Relaxed structures: In2PAs

In strained In2PAs, one As atom in 8 was replaced by Si or S. All runs used one cell of 32 atoms, in which the atoms and the lattice normal to the strained plane relaxed.

In2PAs (C222), under +1% of biaxial strain in the (110) plane ({100} on the underlying cubic axes), relaxed in PBE (Quantum ESPRESSO):
{"group": "C222", "cell": {"a": 6.0, "b": 6.137, "c": 6.131}, "sites": [["As", "2a", 0, 0, 0], ["In", "4k", 0.25, 0.25, 0.7413], ["P", "2c", 0, 0.5, 0.5]]}

Si substituting for As in In2PAs (C222), under +1% of biaxial strain in the (110) plane ({100} on the underlying cubic axes), 1 in 8, relaxed in PBE (Quantum ESPRESSO):
{"group": "I222", "cell": {"a": 11.967, "b": 12.262, "c": 12.274}, "sites": [["As", "2b", 0, 0.5, 0.5], ["As", "2c", 0, 0, 0.5], ["As", "2d", 0, 0.5, 0], ["As", "8k", 0.2492, 0.0008, 0.2492], ["In", "8k", 0.121, 0.1275, 0.1209], ["In", "8k", 0.1247, 0.129, 0.6258], ["In", "8k", 0.1255, 0.3697, 0.8747], ["In", "8k", 0.1256, 0.3709, 0.3751], ["P", "8k", 0.0009, 0.2501, 0.25], ["P", "8k", 0.2496, 0.2498, 0.5007], ["Si", "2a", 0, 0, 0]]}

S substituting for As in In2PAs (C222), under +1% of biaxial strain in the (110) plane ({100} on the underlying cubic axes), 1 in 8, relaxed in PBE (Quantum ESPRESSO):
{"group": "I222", "cell": {"a": 12.016, "b": 12.262, "c": 12.274}, "sites": [["As", "2b", 0, 0.5, 0.5], ["As", "2c", 0, 0, 0.5], ["As", "2d", 0, 0.5, 0], ["As", "8k", 0.2489, 0.0014, 0.751], ["In", "8k", 0.1244, 0.3703, 0.3748], ["In", "8k", 0.1253, 0.1299, 0.6243], ["In", "8k", 0.1255, 0.3715, 0.8744], ["In", "8k", 0.126, 0.1305, 0.1262], ["P", "8k", 0.0013, 0.2495, 0.7507], ["P", "8k", 0.2489, 0.2492, 0.9988], ["S", "2a", 0, 0, 0]]}
